Relaxed structures: Y3Pd2Al

Films of Y3Pd2Al were cut with (110) or (101) faces. Each has the bulk's composition, and bare surfaces. Indices refer to the conventional cell of the ordered crystal (P4/mmm). On the cubic axes of the simpler crystal in which Al and Pd aren't told apart, (110) is of the type {110} and (101) is of the type {310}. The in-plane lattice was held at the bulk's, and all atoms relaxed.

The (101) surface of Y3Pd2Al (P4/mmm), 9.9 Å film, relaxed in r2SCAN (VASP):
18
Lattice="11.398 0 0 0 3.5064 0 0 0 21.8171" pbc="T T F"
Y 6.611 0 6.579
Pd 0.866 1.753 6.716
Y 10.167 0 7.501
Al 4.594 1.753 7.904
Pd 7.913 1.753 8.414
Y 2.193 0 8.539
Pd 11.305 1.753 9.584
Y 6.048 0 10.044
Y 9.241 0 10.909
Al 3.542 1.753 10.909
Y 1.036 0 11.774
Pd 7.177 1.753 12.233
Y 4.891 0 13.279
Pd 10.57 1.753 13.403
Al 2.49 1.753 13.913
Y 8.315 0 14.316
Pd 6.218 1.753 15.101
Y 0.473 0 15.238

The (101) surface of Y3Pd2Al (P4/mmm), 9.9 Å film, relaxed in PBEsol (GPAW):
18
Lattice="11.2587 0 0 0 3.4665 0 0 0 21.8171" pbc="T T F"
Y 6.641 0 6.609
Pd 0.96 1.733 6.795
Y 10.117 0 7.541
Al 4.541 1.733 7.809
Pd 7.89 1.733 8.483
Y 2.196 0 8.618
Pd 11.196 1.733 9.639
Y 5.966 0 9.991
Y 9.128 0 10.909
Al 3.499 1.733 10.909
Y 1.031 0 11.826
Pd 7.06 1.733 12.178
Y 4.802 0 13.199
Pd 10.366 1.733 13.334
Al 2.457 1.733 14.008
Y 8.139 0 14.276
Pd 6.038 1.733 15.022
Y 0.357 0 15.208
